Magnetic moments of Ni2TlGaO5 (Cmcm)

The starting structure is that of Zn2InGaO5 (P63/mmc), with Zn replaced by Ni, and In replaced by Tl.

VASP relaxed the atoms and the lattice in PBE+U, with PBE PAW potentials (O, Ni_pv, Ga_d, Tl_d), a 520 eV cutoff, Gaussian smearing of 0.05 eV, U = 6.2 eV on Ni d and 8×8×1 k-points along the computed cell's own vectors. r2SCAN was run once at that geometry, with no U, from the same starting spins. The spins are collinear and spin–orbit coupling is left out, so no moment has an orbital part. An atom's moment is the part within a sphere round it, so the atoms' moments needn't add up to the cell's. In a test, such moments on V to Ni lay typically 0.2 to 0.4 μB from measured ordered moments. In a test, a search of spin orders like the one below ended with antiparallel spins for three in four known antiferromagnets, and with parallel ones for seven in eight ferromagnets.

Computing times, on virtual CPUs of a shared Intel Xeon server
Method | k-points | Work | Runs | Total CPU time
PBE+U (VASP) | 8×8×1 | 1 cell of 18 atoms, relaxed | 26 | 32 h
r2SCAN (VASP) | 8×8×1 | 1 cell of 18 atoms, fixed geometry | 1 | 10 h
A total includes any relaxation, mostly from another method's geometry, and further runs for band edges, spin states, other properties or references, whose cells and meshes can differ.

The PBE+U formation energy is against the pure elements, each relaxed by the same method but with no U on Ni. It includes the fitted corrections of Wang et al. (2021) that the Materials Project uses: −0.687 eV for each O and −2.541 eV for each Ni. In a test on known compounds, such values lay typically 0.05 eV per atom from measured enthalpies, and over 0.18 in one case of ten. It doesn't show whether the crystal is stable against other compounds.

The crystal is orthorhombic (Cmcm). Its 18-atom cell in JSON:
{"lattice_angstrom": [[3.4105, 0.1046, 0.0], [-1.6146, 3.0059, 0.0], [0.0, 0.0, 21.7356]], "species": ["O", "O", "O", "O", "O", "O", "O", "O", "O", "O", "Ni", "Ni", "Ni", "Ni", "Ga", "Ga", "Tl", "Tl"], "fractional": [[0.332, 0.6626, 0.5524], [0.9764, 0.0182, 0.6616], [0.3265, 0.6681, 0.7496], [0.9764, 0.0182, 0.8376], [0.332, 0.6626, 0.9468], [0.6646, 0.33, 0.0524], [0.0202, 0.9744, 0.1616], [0.6702, 0.3244, 0.2496], [0.0202, 0.9744, 0.3376], [0.6646, 0.33, 0.4468], [0.3245, 0.6701, 0.6424], [0.3245, 0.6701, 0.8568], [0.6721, 0.3225, 0.1424], [0.6721, 0.3225, 0.3568], [0.9847, 0.0099, 0.7496], [0.012, 0.9826, 0.2496], [0.9983, 0.9963, 0.4996], [0.9983, 0.9963, 0.9996]]}

Spin moments in μB, in the same order of atoms:
PBE+U: 0.02 0.06 0.00 −0.06 −0.02 0.02 0.06 0.00 −0.06 −0.02 1.80 −1.80 1.80 −1.80 0.00 0.00 0.00 0.00
r2SCAN: 0.05 0.13 0.00 −0.13 −0.05 0.05 0.13 0.00 −0.13 −0.05 1.69 −1.69 1.69 −1.69 0.00 0.00 0.00 0.00

Property | Method and value
Net spin moment of the 18-atom cell | PBE+U gives 0.00 μB, r2SCAN gives 0.00 μB
Formation energy | PBE+U gives −1.397 eV/atom
Volume | PBE+U gives 12.58 Å³ per atom

In PBE+U the state given has antiparallel spins that cancel, and a gap at the computed k-points. Its spins started with sizes of 1 μB on Ni. The crystal was first relaxed from a start with parallel spins, and two other patterns of signs were then tried at that geometry. The lower lay 4 meV per atom of Ni below the first state, so it was relaxed in its turn and was taken further. The first had parallel spins, with a net moment of 8.03 μB for this cell. So small a difference leaves the true order open. While the symmetry was kept, the lowest of these states had partly filled d levels and no gap. So it was relaxed again with no symmetry, which lets the d orbitals fill otherwise. That lowered it by 205 meV per atom, and gave the structure and values here. The orders weren't compared again. Any distortions of under 0.02 Å were then averaged out. The crystal started in the space group P63/mmc and ended in Cmcm. That change may belong to this one state at 0 K, and need not be seen in a sample.